Computed properties of LaCuC2 (Amm2)

This crystal was built from LaCoC2 (Amm2) by replacing Co by Cu.

Method
The geometry is from PBEsol (420 eV cutoff) under symmetry constraints. Values from the machine-learned potential PET-OMat-S follow a separate relaxation.

Computing times, on virtual CPUs of a shared Intel Xeon server
Method | k-points | One run
PBEsol | 10×10×10 | 76 s on 1 CPU
r2SCAN | 10×10×10 | 1.9 min on 1 CPU
HSE06 | 8×8×8 | 2.2 min on 2 CPUs
PET-OMat-S | n/a | under 1 s on 1 CPU
One run is the wall time to compute the 4-atom cell from scratch, at fixed geometry with those k-points, plus any analysis of its bands, orbitals and charges, which differs between methods.

The formation energy's elemental references include diamond-cubic C. The plasma energy is the unscreened one, from the bands' slopes on the Fermi surface, which was sampled on a fine grid of its own, and not on the k-mesh. It is not the plasmon's energy, which is shifted by transitions between bands. Among metals that have been measured, Drude fits to optical data mostly come within 10% of such values for simple and noble metals. They are up to about 40% lower for transition metals and their compounds, and lower still for strongly correlated ones. The mean over directions is a root mean square. The product ρλ of resistivity and mean free path follows from the Fermi surface alone, which was sampled on a fine grid of its own, and not on the k-mesh. It assumes one mean free path λ for all electrons, and gives neither ρ nor λ by itself. The smaller it is, the less resistivity a thin film's or wire's surfaces add. As a guide to real films it is rough: among metals that have been measured, fits to resistivity against thickness match it for some, and are larger for most, at times tenfold. The mean over directions is a harmonic one.

Structure
data_LaCuC2
_symmetry_space_group_name_H-M 'Amm2'
_symmetry_Int_Tables_number 38
_cell_length_a 3.953
_cell_length_b 4.528
_cell_length_c 6.271
_cell_angle_alpha 90
_cell_angle_beta 90
_cell_angle_gamma 90
loop_
_atom_site_label
_atom_site_fract_x
_atom_site_fract_y
_atom_site_fract_z
C1 0.5 0.15 0.3054
Cu1 0.5 0 0.6183
La1 0 0 0.0021

Stability
At 0 K, PBEsol finds it unstable, with imaginary vibration at the zone centre (down to 201i cm⁻¹).

Properties
Method | Formation energy (eV/atom) | Volume per atom (Å³) | Drude plasma energy (mean over directions), in eV | Resistivity times mean free path, ρλ (mean over directions), in 10⁻¹⁶ Ω m²
PBEsol | −0.015 | 14.03 | 3.38 | 22.1
PET-OMat-S | −0.040 | 14.46 | n/a | n/a

It has no band gap in PBEsol. It has none in HSE06 either.